Relaxed structures: Sn4SSeTe2

Biaxial strain was applied to Sn4SSeTe2 in the (001) plane. Positive strain is tensile. Indices refer to the conventional cell of the ordered crystal (Pm). The atoms and the rest of the lattice relaxed, so that the only stress is the imposed one.

Sn4SSeTe2 (Pm), relaxed in LDA (Quantum ESPRESSO):
{"group": "Pm", "cell": {"a": 6.229, "b": 4.175, "c": 8.343, "beta": 90.13}, "sites": [["S", "1b", 0.6161, 0.5, 0.8405], ["Se", "1b", 0.8822, 0.5, 0.3265], ["Sn", "1a", 0.7082, 0, 0.5084], ["Sn", "1a", 0.7833, 0, 0.0048], ["Sn", "1b", 0.2335, 0.5, 0.9633], ["Sn", "1b", 0.2791, 0.5, 0.468], ["Te", "1a", 0.1186, 0, 0.6936], ["Te", "1a", 0.379, 0, 0.1949]]}

Sn4SSeTe2 (Pm), -0.8% biaxial strain in the (001) plane, relaxed in r2SCAN (VASP) (doubtful):
{"group": "Pm", "cell": {"a": 6.446, "b": 4.158, "c": 9.048, "beta": 90.52}, "sites": [["S", "1b", 0.594, 0.5, 0.8434], ["Se", "1b", 0.9059, 0.5, 0.3284], ["Sn", "1a", 0.7204, 0, 0.481], ["Sn", "1a", 0.7694, 0, 0.9831], ["Sn", "1b", 0.2422, 0.5, 0.987], ["Sn", "1b", 0.2683, 0.5, 0.496], ["Te", "1a", 0.0987, 0, 0.691], ["Te", "1a", 0.401, 0, 0.1902]]}

Sn4SSeTe2 (Pm), -0.8% biaxial strain in the (001) plane, relaxed in LDA (Quantum ESPRESSO):
{"group": "Pm", "cell": {"a": 6.18, "b": 4.141, "c": 8.418, "beta": 90.17}, "sites": [["S", "1b", 0.6125, 0.5, 0.8398], ["Se", "1b", 0.8855, 0.5, 0.3256], ["Sn", "1a", 0.7096, 0, 0.5053], ["Sn", "1a", 0.7826, 0, 0.0018], ["Sn", "1b", 0.2299, 0.5, 0.967], ["Sn", "1b", 0.2814, 0.5, 0.4716], ["Te", "1a", 0.118, 0, 0.6941], ["Te", "1a", 0.3804, 0, 0.195]]}

Sn4SSeTe2 (Pm), +0.8% biaxial strain in the (001) plane, relaxed in r2SCAN (VASP):
{"group": "Pm", "cell": {"a": 6.55, "b": 4.225, "c": 8.875, "beta": 90.53}, "sites": [["S", "1b", 0.5978, 0.5, 0.8437], ["Se", "1b", 0.9013, 0.5, 0.328], ["Sn", "1a", 0.7223, 0, 0.4841], ["Sn", "1a", 0.7669, 0, 0.9862], ["Sn", "1b", 0.2473, 0.5, 0.983], ["Sn", "1b", 0.2641, 0.5, 0.4912], ["Te", "1a", 0.1023, 0, 0.6918], ["Te", "1a", 0.3982, 0, 0.192]]}

Sn4SSeTe2 (Pm), +0.8% biaxial strain in the (001) plane, relaxed in LDA (Quantum ESPRESSO):
{"group": "Pm", "cell": {"a": 6.279, "b": 4.207, "c": 8.269, "beta": 90.1}, "sites": [["S", "1b", 0.6196, 0.5, 0.8409], ["Se", "1b", 0.8795, 0.5, 0.327], ["Sn", "1a", 0.7069, 0, 0.511], ["Sn", "1a", 0.7838, 0, 0.0077], ["Sn", "1b", 0.2376, 0.5, 0.96], ["Sn", "1b", 0.2766, 0.5, 0.4651], ["Te", "1a", 0.1186, 0, 0.6933], ["Te", "1a", 0.3775, 0, 0.1951]]}

Sn4SSeTe2 (Pm), +1.6% biaxial strain in the (001) plane, relaxed in r2SCAN (VASP):
{"group": "Pm", "cell": {"a": 6.602, "b": 4.259, "c": 8.796, "beta": 90.51}, "sites": [["S", "1b", 0.5998, 0.5, 0.8438], ["Se", "1b", 0.8989, 0.5, 0.3279], ["Sn", "1a", 0.7232, 0, 0.4858], ["Sn", "1a", 0.7657, 0, 0.9875], ["Sn", "1b", 0.2502, 0.5, 0.9811], ["Sn", "1b", 0.2614, 0.5, 0.4887], ["Te", "1a", 0.1036, 0, 0.6922], ["Te", "1a", 0.3971, 0, 0.193]]}

Sn4SSeTe2 (Pm), +1.6% biaxial strain in the (001) plane, relaxed in LDA (Quantum ESPRESSO):
{"group": "Pm", "cell": {"a": 6.329, "b": 4.241, "c": 8.2, "beta": 90.07}, "sites": [["S", "1b", 0.6222, 0.5, 0.8407], ["Se", "1b", 0.8769, 0.5, 0.3274], ["Sn", "1a", 0.7059, 0, 0.5133], ["Sn", "1a", 0.7841, 0, 0.0095], ["Sn", "1b", 0.2415, 0.5, 0.9576], ["Sn", "1b", 0.2736, 0.5, 0.4629], ["Te", "1a", 0.1188, 0, 0.6934], ["Te", "1a", 0.3771, 0, 0.1952]]}

Sn4SSeTe2 (Pm), +1.6% biaxial strain in the (001) plane, other dimensions held, relaxed in r2SCAN (VASP):
{"group": "Pm", "cell": {"a": 6.602, "b": 4.259, "c": 8.958, "beta": 90.57}, "sites": [["S", "1b", 0.5972, 0.5, 0.8454], ["Se", "1b", 0.9021, 0.5, 0.3285], ["Sn", "1a", 0.7243, 0, 0.4815], ["Sn", "1a", 0.7648, 0, 0.9849], ["Sn", "1b", 0.2512, 0.5, 0.9851], ["Sn", "1b", 0.26, 0.5, 0.4932], ["Te", "1a", 0.1, 0, 0.6903], ["Te", "1a", 0.4004, 0, 0.1909]]}

Sn4SSeTe2 (Pm), +1.6% biaxial strain in the (001) plane, other dimensions held, relaxed in LDA (Quantum ESPRESSO):
{"group": "Pm", "cell": {"a": 6.329, "b": 4.241, "c": 8.343, "beta": 90.14}, "sites": [["S", "1b", 0.6168, 0.5, 0.8419], ["Se", "1b", 0.8822, 0.5, 0.327], ["Sn", "1a", 0.7105, 0, 0.5057], ["Sn", "1a", 0.7799, 0, 0.0036], ["Sn", "1b", 0.2398, 0.5, 0.9634], ["Sn", "1b", 0.2738, 0.5, 0.4686], ["Te", "1a", 0.1175, 0, 0.694], ["Te", "1a", 0.3794, 0, 0.1958]]}
